Ba2Ag2Cu2SeS3 (Cm)

Ba2Ag2Cu2SeS3 was built from BaAgCuSe2 (Cmme) by replacing 75% of the Se by S in an ordered pattern.

The geometry is from HSE06 (our DFT code, 420 eV cutoff) under symmetry constraints. Values from r2SCAN (our DFT code), r2SCAN+SOC (our DFT code) and the machine-learned potential MACE-MPA-0 follow a separate relaxation.

Computing times, on virtual CPUs of a shared AMD EPYC server
Method | k-points | One run
HSE06 (our DFT code) | 5×5×4 | 1.7 min on 4 CPUs
r2SCAN (our DFT code) | 5×5×4 | 2 min on 1 CPU
r2SCAN+SOC (our DFT code) | 5×5×4 | 2.4 min on 2 CPUs
DD-RSH-CAM (our DFT code) | 3×3×2 | 1.7 min on 1 CPU
MACE-MPA-0 | n/a | under 1 s on 1 CPU
One run is the wall time to compute the 10-atom cell from scratch, at fixed geometry with those k-points, plus any analysis of its bands, orbitals and charges, which differs between methods. One run of DD-RSH-CAM (our DFT code) leaves out the run for its permittivity.

The formation energy's elemental references include the S8 molecule.

The crystal is monoclinic (Cm). Its primitive cell in POSCAR format:
Ba2Ag2Cu2SeS3
1.0
2.9812 -6.8905 0.0083
2.9812 6.8905 -0.0083
0 -0.0068 5.5552
Cu S Se Ag Ba
2 3 1 2 2
Direct
0.9984 0.0016 0.4996
0.5037 0.4963 0.5228
0.8736 0.1264 0.7418
0.123 0.877 0.2556
0.6316 0.3684 0.75
0.3754 0.6246 0.2593
0.2485 0.2466 0.9845
0.7534 0.7515 0.9845
0.7492 0.2508 0.2473
0.2432 0.7568 0.7545

Property | HSE06 | r2SCAN | r2SCAN+SOC | MACE-MPA-0
Band gap (eV) | 2.06 | 1.39 | 1.39 | n/a
Formation energy (eV/atom) | −1.049 | −1.065 | −1.064 | −0.880
Volume per atom (Å³) | 22.82 | 22.65 | 22.64 | 23.66
Harmonic-mean hole mass (m_e) | n/a | 0.67 | 0.68 | n/a

In HSE06 the gap is indirect. Local-orbital LDA in the program SIESTA disagrees on the band gap, giving 0.87 eV.

At 0 K, PBEsol in our DFT code finds no imaginary vibration at the zone centre, though MACE-MPA-0 finds it unstable, with imaginary vibration at the zone centre (down to 34i cm⁻¹).